Computed properties of Al4Sb3Bi (P-4m2)

Al4Sb3Bi was modelled from Ga4Sb3Bi (P-4m2; itself made from GaSb by substitution) by replacing Ga by Al.

We optimised the atoms and lattice with plane-wave PBE in VASP, keeping the symmetry. We then ran the hybrid PBE0 (PySCF) and r2SCAN (GPAW) on the result. For comparison we relaxed it with the machine-learned potential SevenNet-0+D3(BJ).

Computing times, on virtual CPUs of a shared server
Method | k-points | One run
PBE (VASP) | 5×5×2 | not given
r2SCAN (GPAW) | 5×5×2 | 3.6 min on 2 CPUs
PBE0 (PySCF) | 3×3×1 | not given
SevenNet-0+D3(BJ) | n/a | under 1 s on 1 CPU
One run is the wall time to compute the 8-atom cell from scratch, at fixed geometry with those k-points, plus any analysis of its bands, orbitals and charges, which differs between methods.

The PBE0 k-mesh misses a band edge, which was reached by a step of 0.60 eV along the PBE bands. Spin-orbit coupling is left out of the properties listed below, though the crystal holds Bi.

Property | Method and value
Band gap (eV) | PBE gives 0.76, PBE0 gives 2.17, r2SCAN gives 1.28
Formation energy (eV/atom) | PBE gives −0.100, SevenNet-0+D3(BJ) gives −0.025
Volume per atom (Å³) | PBE gives 30.96, SevenNet-0+D3(BJ) gives 29.90
Bulk modulus (GPa) | PBE gives 47, SevenNet-0+D3(BJ) gives 53
Harmonic-mean electron mass (m_e) | PBE gives 0.049
Harmonic-mean hole mass (m_e) | PBE gives 0.11
Shear modulus (GPa) | PBE gives 27, SevenNet-0+D3(BJ) gives 16

In PBE the gap is direct; the valence edge is mainly Sb p and Bi p; the conduction edge is mainly Al s and Sb s.

At 0 K, PBE finds no imaginary vibration at the zone centre.

The crystal is tetragonal (P-4m2). Its primitive cell in POSCAR format:
Al4Sb3Bi
1.0
4.451 0 0
0 4.451 0
0 0 12.5012
Al Sb Bi
4 3 1
Direct
0.5 0 0.8698
0 0.5 0.1302
0.5 0 0.3768
0 0.5 0.6232
0 0 0.2535
0.5 0.5 0.5
0 0 0.7465
0.5 0.5 0